Relaxed structures: Zr3Pd4Ge2Si2

In Zr3Pd4Ge2Si2, one Si atom in 6 was replaced by Ga, As or Sb. All runs used one cell of 33 atoms, in which the atoms and the lattice relaxed.

Zr3Pd4Ge2Si2 (C2/m), relaxed in r2SCAN:
{"group": "C2/m", "cell": {"a": 7.911, "b": 13.316, "c": 4.002, "beta": 120.39}, "sites": [["Ge", "4i", 0.1939, 0.5, 0.1937], ["Pd", "8j", 0.2025, 0.1783, 0.7025], ["Si", "4g", 0, 0.2136, 0], ["Zr", "2a", 0, 0, 0], ["Zr", "4h", 0, 0.3764, 0.5]]}

Zr3Pd4Ge2Si2 (C2/m), relaxed in PBEsol:
{"group": "C2/m", "cell": {"a": 7.859, "b": 13.225, "c": 3.977, "beta": 120.4}, "sites": [["Ge", "4i", 0.1943, 0.5, 0.194], ["Pd", "8j", 0.2021, 0.1782, 0.7021], ["Si", "4g", 0, 0.2139, 0], ["Zr", "2a", 0, 0, 0], ["Zr", "4h", 0, 0.3771, 0.5]]}

Ga substituting for Si in Zr3Pd4Ge2Si2 (C2/m), 1 in 6, relaxed in r2SCAN:
33
Lattice="-2.0025 -3.4205 6.67 2.0025 3.4205 6.67 -8.0117 6.8419 0" pbc="T T T"
Zr -8.008 6.841 0.005
Zr -4.007 3.401 1.658
Pd -1.956 1.399 2.375
Pd -6.008 5.457 2.377
Si -8.005 6.837 2.855
Si -6.01 3.416 3.827
Si -2.003 3.421 3.809
Pd 0.019 2.02 4.294
Pd -4.009 2.07 4.317
Pd -7.994 4.804 4.301
Pd -4.026 4.822 4.294
Zr -1.998 0.002 5.014
Zr -6.009 6.842 5.021
Zr -2.003 3.421 6.573
Ge -4.005 -1.324 6.669
Ge -4.006 1.325 6.669
Ge 0.001 1.335 6.673
Zr -6.012 3.422 6.675
Ge -8.014 5.52 6.673
Ge -4.007 5.506 6.673
Ge -4.004 8.164 6.673
Zr -2.001 0.02 8.328
Zr -6.009 6.842 8.328
Pd -4.053 2.022 9.045
Pd -8.012 4.806 9.047
Pd 0.044 2.013 9.057
Pd -4.05 4.829 9.057
Si -6.015 3.426 9.525
Ga -2.003 3.421 9.484
Si 0.001 0.005 10.497
Pd -1.999 1.351 10.987
Pd -6.026 5.459 10.971
Zr -4.011 3.419 11.684

Ga substituting for Si in Zr3Pd4Ge2Si2 (C2/m), 1 in 6, relaxed in PBEsol:
33
Lattice="-1.9896 -3.397 6.6258 1.9896 3.397 6.6258 -7.9601 6.7948 0" pbc="T T T"
Zr -7.957 6.794 0.005
Zr -3.983 3.376 1.635
Pd -1.942 1.387 2.357
Pd -5.968 5.421 2.36
Si -7.952 6.789 2.844
Si -5.971 3.393 3.795
Si -1.99 3.397 3.773
Pd 0.016 2.01 4.268
Pd -3.981 2.057 4.288
Pd -7.944 4.768 4.276
Pd -3.997 4.785 4.268
Zr -1.987 0.002 4.992
Zr -5.97 6.795 5.001
Zr -1.99 3.397 6.537
Ge -3.978 -1.319 6.625
Ge -3.981 1.32 6.625
Ge 0.001 1.33 6.629
Zr -5.973 3.399 6.631
Ge -7.963 5.479 6.629
Ge -3.981 5.465 6.629
Ge -3.978 8.111 6.629
Zr -1.987 0.021 8.261
Zr -5.97 6.795 8.261
Pd -4.028 2.01 8.983
Pd 0.044 2.002 8.995
Pd -7.962 4.771 8.986
Pd -4.024 4.793 8.995
Ga -1.99 3.397 9.427
Si -5.978 3.403 9.469
Si 0.001 0.004 10.421
Pd -1.989 1.34 10.914
Pd -5.986 5.424 10.901
Zr -3.983 3.396 11.618

As substituting for Si in Zr3Pd4Ge2Si2 (C2/m), 1 in 6, relaxed in r2SCAN:
33
Lattice="-2.0027 -3.4225 6.6781 2.0027 3.4225 6.6781 -8.0112 6.8452 0" pbc="T T T"
Zr -4.016 3.447 1.655
Pd -1.944 1.398 2.348
Pd -6.009 5.462 2.381
Si -7.996 6.841 2.866
Si -6.008 3.432 3.825
Si -2.003 3.423 3.787
Pd -0.008 2.023 4.313
Pd -3.996 2.091 4.34
Pd -8.01 4.805 4.314
Pd -3.997 4.822 4.313
Zr -2.01 -0.006 5.019
Zr -6.008 6.845 5.027
Ge -4.009 -1.316 6.674
Ge -4.002 1.316 6.674
Ge -0.006 1.313 6.673
Zr -6.021 3.425 6.666
Zr -2.003 3.423 6.685
Ge -8.01 5.519 6.682
Ge -4 5.532 6.673
Ge -4.006 8.171 6.682
Zr -1.992 -0.025 8.333
Zr -6.008 6.845 8.34
Pd -4.064 2.025 9.026
Pd 0.058 2.013 9.037
Pd -4.064 4.832 9.037
Pd -8.01 4.806 9.059
Si -6.024 3.427 9.544
As -2.003 3.423 9.523
Si -8.011 6.836 10.503
Pd -2.012 1.331 11.019
Pd -6.009 5.463 10.992
Zr -3.999 3.429 11.697
Zr -7.999 6.842 13.344

As substituting for Si in Zr3Pd4Ge2Si2 (C2/m), 1 in 6, relaxed in PBEsol:
33
Lattice="-1.991 -3.3996 6.6265 1.991 3.3996 6.6265 -7.9638 6.7993 0" pbc="T T T"
Zr -3.992 3.42 1.628
Pd -1.938 1.385 2.335
Pd -5.973 5.427 2.362
Si -7.948 6.795 2.849
Si -5.973 3.407 3.791
Si -1.991 3.4 3.757
Pd -0.009 2.016 4.277
Pd -3.971 2.072 4.3
Pd -7.963 4.769 4.28
Pd -3.973 4.783 4.277
Zr -1.997 -0.007 4.993
Zr -5.973 6.799 5
Ge -3.985 -1.31 6.624
Ge -3.979 1.31 6.624
Ge -0.005 1.306 6.621
Zr -5.983 3.402 6.617
Zr -1.991 3.4 6.646
Ge -7.962 5.48 6.63
Ge -3.977 5.493 6.621
Ge -3.983 8.119 6.63
Zr -1.98 -0.02 8.254
Zr -5.973 6.799 8.261
Pd -4.035 2.015 8.961
Pd 0.052 2.007 8.968
Pd -7.964 4.771 8.988
Pd -4.034 4.793 8.968
Si -5.988 3.404 9.475
As -1.991 3.4 9.452
Si -7.964 6.792 10.417
Pd -2.001 1.328 10.926
Pd -5.974 5.43 10.907
Zr -3.975 3.407 11.619
Zr -7.954 6.797 13.243

Sb substituting for Si in Zr3Pd4Ge2Si2 (C2/m), 1 in 6, relaxed in r2SCAN:
33
Lattice="-2.0161 -3.427 6.7141 2.0161 3.427 6.7141 -8.0702 6.8575 0" pbc="T T T"
Zr -4.064 3.408 1.663
Pd -1.866 1.419 2.337
Pd -6.049 5.464 2.404
Si -8.025 6.847 2.903
Si -2.018 3.428 3.764
Si -6.059 3.428 3.861
Pd 0.008 2.024 4.337
Pd -4.044 4.832 4.337
Pd -4.02 2.125 4.397
Pd -8.046 4.811 4.362
Zr -1.979 -0.007 5.074
Zr -6.053 6.857 5.062
Zr -2.018 3.428 6.555
Ge -4.026 -1.306 6.705
Ge -4.042 1.308 6.705
Ge 0.015 1.333 6.709
Zr -10.05 3.435 6.706
Zr -6.088 3.425 6.706
Ge -8.06 5.537 6.735
Ge -4.051 5.523 6.709
Ge -4.046 8.177 6.735
Zr -1.988 0.021 8.377
Zr -6.053 6.857 8.396
Pd -4.186 2.011 9.051
Pd 0.141 1.995 9.091
Pd -8.074 4.822 9.118
Pd -4.177 4.861 9.091
Sb -2.018 3.428 9.509
Si -6.098 3.44 9.617
Si -8.063 6.859 10.575
Pd -2.032 1.305 11.111
Pd -6.077 5.476 11.076
Zr -4.073 3.436 11.788

Sb substituting for Si in Zr3Pd4Ge2Si2 (C2/m), 1 in 6, relaxed in PBEsol:
33
Lattice="-2.0039 -3.4042 6.6626 2.0039 3.4042 6.6626 -8.0215 6.8118 0" pbc="T T T"
Zr -4.039 3.379 1.636
Pd -1.855 1.405 2.323
Pd -6.01 5.43 2.384
Si -7.974 6.799 2.888
Si -2.006 3.405 3.73
Si -6.022 3.404 3.827
Pd 0.008 2.018 4.303
Pd -7.997 4.775 4.33
Pd -4.02 4.793 4.303
Pd -3.994 2.107 4.357
Zr -1.971 -0.006 5.046
Zr -6.017 6.811 5.037
Zr -2.006 3.405 6.509
Ge -4.002 -1.3 6.655
Ge -4.018 1.302 6.655
Ge 0.015 1.327 6.658
Zr -9.991 3.413 6.658
Zr -6.05 3.401 6.658
Ge -8.012 5.499 6.683
Ge -4.026 5.483 6.658
Ge -4.021 8.123 6.683
Zr -1.977 0.027 8.298
Zr -6.017 6.811 8.317
Pd -4.161 2.002 8.985
Pd 0.138 1.987 9.023
Pd -8.027 4.789 9.047
Pd -4.15 4.824 9.023
Sb -2.006 3.405 9.431
Si -6.063 3.419 9.551
Si -8.015 6.814 10.49
Pd -2.021 1.3 11.019
Pd -6.04 5.444 10.993
Zr -4.045 3.413 11.708
